Relaxed structures: Nb2W2MoS10

In a sheet of Nb2W2MoS10, every Nb atom was replaced by Ti, Sn or Ta. Each began in the structure of Nb2W2MoS10, and the atoms and the in-plane lattice relaxed within its symmetry.

A sheet of Ti2W2MoS10, relaxed in r2SCAN:
15
Lattice="0.37 -3.2059 0 13.8637 3.2244 0 0 0 16.0902" pbc="T T F"
S 10.428 -0.421 6.514
S 1.879 0.217 6.489
S 7.519 0.868 6.46
S 13.117 1.514 6.541
S 4.921 -1.056 6.553
Ti 2.917 -1.288 8.045
Mo 8.538 -0.639 8.045
W 0.064 0.007 8.045
W 5.766 0.665 8.045
Ti 11.119 1.283 8.045
S 4.921 -1.056 9.537
S 13.117 1.514 9.549
S 10.428 -0.421 9.577
S 1.879 0.217 9.601
S 7.519 0.868 9.63

A sheet of Ti2W2MoS10, relaxed in PBEsol:
15
Lattice="0.365 -3.1628 0 13.6637 3.1794 0 0 0 16.0902" pbc="T T F"
S 4.84 -1.044 6.544
S 10.285 -0.416 6.51
S 1.852 0.214 6.488
S 7.416 0.856 6.458
S 12.923 1.491 6.53
Ti 2.889 -1.269 8.045
Mo 8.429 -0.63 8.045
W 0.041 0.005 8.045
W 5.663 0.654 8.045
Ti 10.98 1.267 8.045
S 4.84 -1.044 9.546
S 10.285 -0.416 9.581
S 1.852 0.214 9.603
S 7.416 0.856 9.632
S 12.923 1.491 9.56

A sheet of Sn2W2MoS10, relaxed in r2SCAN:
15
Lattice="0.3805 -3.2969 0 14.9135 3.3917 0 0 0 16.1342" pbc="T T F"
S 5.537 -1.031 6.55
S 10.982 -0.403 6.501
S 1.813 0.209 6.51
S 8.085 0.933 6.507
S 14.198 1.639 6.547
Sn 3.278 -1.292 8.067
Mo 9.112 -0.619 8.067
W 15.29 0.094 8.067
W 6.32 0.729 8.067
Sn 11.966 1.381 8.067
S 5.537 -1.031 9.584
S 10.982 -0.403 9.633
S 1.813 0.209 9.624
S 8.085 0.933 9.627
S 14.198 1.639 9.587

A sheet of Sn2W2MoS10, relaxed in PBEsol:
15
Lattice="0.3739 -3.2392 0 14.9027 3.3612 0 0 0 16.1342" pbc="T T F"
S 5.55 -1.001 6.544
S 10.923 -0.38 6.499
S 1.787 0.206 6.508
S 8.08 0.933 6.503
S 14.188 1.638 6.542
Sn 3.321 -1.258 8.067
Mo 9.1 -0.591 8.067
W 0.004 0 8.067
W 6.317 0.729 8.067
Sn 11.982 1.383 8.067
S 5.55 -1.001 9.59
S 10.923 -0.38 9.635
S 1.787 0.206 9.626
S 8.08 0.933 9.632
S 14.188 1.638 9.592

A sheet of Ta2W2MoS10, relaxed in r2SCAN:
15
Lattice="0.3737 -3.2379 0 13.8355 3.2373 0 0 0 16.129" pbc="T T F"
S 4.914 -1.073 6.535
S 10.419 -0.438 6.511
S 1.859 0.215 6.508
S 7.479 0.863 6.531
S 13.105 1.513 6.538
Ta 2.978 -1.297 8.064
Mo 8.568 -0.652 8.064
W 0.021 0.002 8.064
W 5.656 0.653 8.064
Ta 11.173 1.29 8.064
S 4.914 -1.073 9.594
S 10.419 -0.438 9.618
S 1.859 0.215 9.621
S 7.479 0.863 9.598
S 13.105 1.513 9.591

A sheet of Ta2W2MoS10, relaxed in PBEsol:
15
Lattice="0.3691 -3.1987 0 13.6685 3.1986 0 0 0 16.129" pbc="T T F"
S 4.858 -1.06 6.524
S 10.287 -0.433 6.503
S 1.835 0.212 6.502
S 7.394 0.854 6.525
S 12.944 1.494 6.529
Ta 2.949 -1.28 8.064
Mo 8.466 -0.643 8.064
W 0.017 0.002 8.064
W 5.588 0.645 8.064
Ta 11.04 1.274 8.064
S 4.858 -1.06 9.605
S 10.287 -0.433 9.626
S 1.835 0.212 9.627
S 7.394 0.854 9.604
S 12.944 1.494 9.6

A sheet of Ti2W2MoS10, held on the lattice of Nb2W2MoS10, relaxed in r2SCAN:
15
Lattice="0.3732 -3.2417 0 13.8533 3.2455 0 0 0 16.1688" pbc="T T F"
S 1.878 0.217 6.532
S 7.515 0.87 6.504
S 4.922 -1.072 6.594
S 10.424 -0.437 6.555
S 13.111 1.517 6.582
Ti 2.915 -1.305 8.082
Mo 8.532 -0.655 8.082
W 0.061 0.007 8.082
W 5.76 0.667 8.082
Ti 11.109 1.285 8.082
S 4.922 -1.072 9.57
S 10.424 -0.437 9.609
S 1.878 0.217 9.632
S 13.111 1.517 9.582
S 7.515 0.87 9.661

A sheet of Ti2W2MoS10, held on the lattice of Nb2W2MoS10, relaxed in PBEsol:
15
Lattice="0.3683 -3.1996 0 13.6743 3.2035 0 0 0 16.1688" pbc="T T F"
S 1.853 0.214 6.532
S 7.423 0.859 6.503
S 4.848 -1.06 6.587
S 10.295 -0.43 6.553
S 12.938 1.497 6.572
Ti 2.892 -1.287 8.082
Mo 8.435 -0.645 8.082
W 0.037 0.004 8.082
W 5.666 0.656 8.082
Ti 10.988 1.271 8.082
S 4.848 -1.06 9.578
S 10.295 -0.43 9.611
S 1.853 0.214 9.632
S 12.938 1.497 9.592
S 7.423 0.859 9.661
